Relaxed structures: Cd2HgSe3

In Cd2HgSe3, every Hg atom was replaced by Mg or Zn. Each began in the structure of Cd2HgSe3, and the atoms and the lattice relaxed within its symmetry.

Cd2HgSe3 (Imm2), relaxed in mBEEF (VASP):
{"group": "Imm2", "cell": {"a": 4.37, "b": 13.089, "c": 6.167}, "sites": [["Cd", "4d", 0, 0.1667, 0.9994], ["Hg", "2b", 0, 0.5, 0.0002], ["Se", "2a", 0, 0, 0.2497], ["Se", "4d", 0, 0.333, 0.2506]]}

Cd2HgSe3 (Imm2), relaxed in LDA (SIESTA):
{"group": "Imm2", "cell": {"a": 4.27, "b": 12.733, "c": 5.989}, "sites": [["Cd", "4d", 0, 0.168, 0.0003], ["Hg", "2b", 0, 0.5, 0.9965], ["Se", "2a", 0, 0, 0.2472], ["Se", "4d", 0, 0.3334, 0.2529]]}

Cd2MgSe3 (Imm2), relaxed in r2SCAN (our DFT code):
{"group": "Imm2", "cell": {"a": 4.298, "b": 12.874, "c": 6.061}, "sites": [["Cd", "4d", 0, 0.1656, 0.0009], ["Mg", "2b", 0, 0.5, 0.9978], ["Se", "2a", 0, 0, 0.2628], ["Se", "4d", 0, 0.3372, 0.2438]]}

Cd2MgSe3 (Imm2), relaxed in LDA (SIESTA):
{"group": "Imm2", "cell": {"a": 4.229, "b": 12.645, "c": 5.942}, "sites": [["Cd", "4d", 0, 0.1661, 0.0004], ["Mg", "2b", 0, 0.5, 0.998], ["Se", "2a", 0, 0, 0.2586], ["Se", "4d", 0, 0.3358, 0.2463]]}

Cd2ZnSe3 (Imm2), relaxed in r2SCAN (our DFT code):
{"group": "Imm2", "cell": {"a": 4.203, "b": 12.671, "c": 6.003}, "sites": [["Cd", "4d", 0, 0.1633, 0.9986], ["Se", "2a", 0, 0, 0.7221], ["Se", "4d", 0, 0.3414, 0.7657], ["Zn", "2b", 0, 0.5, 0.9994]]}

Cd2ZnSe3 (Imm2), relaxed in mBEEF (VASP):
{"group": "Imm2", "cell": {"a": 4.234, "b": 12.751, "c": 6.023}, "sites": [["Cd", "4d", 0, 0.1633, 0.0009], ["Se", "2a", 0, 0, 0.2767], ["Se", "4d", 0, 0.341, 0.235], ["Zn", "2b", 0, 0.5, 0.0015]]}

Cd2ZnSe3 (Imm2), relaxed in LDA (SIESTA):
{"group": "Imm2", "cell": {"a": 4.123, "b": 12.413, "c": 5.869}, "sites": [["Cd", "4d", 0, 0.1633, 0.0017], ["Se", "2a", 0, 0, 0.278], ["Se", "4d", 0, 0.3411, 0.2349], ["Zn", "2b", 0, 0.5, 0.9988]]}
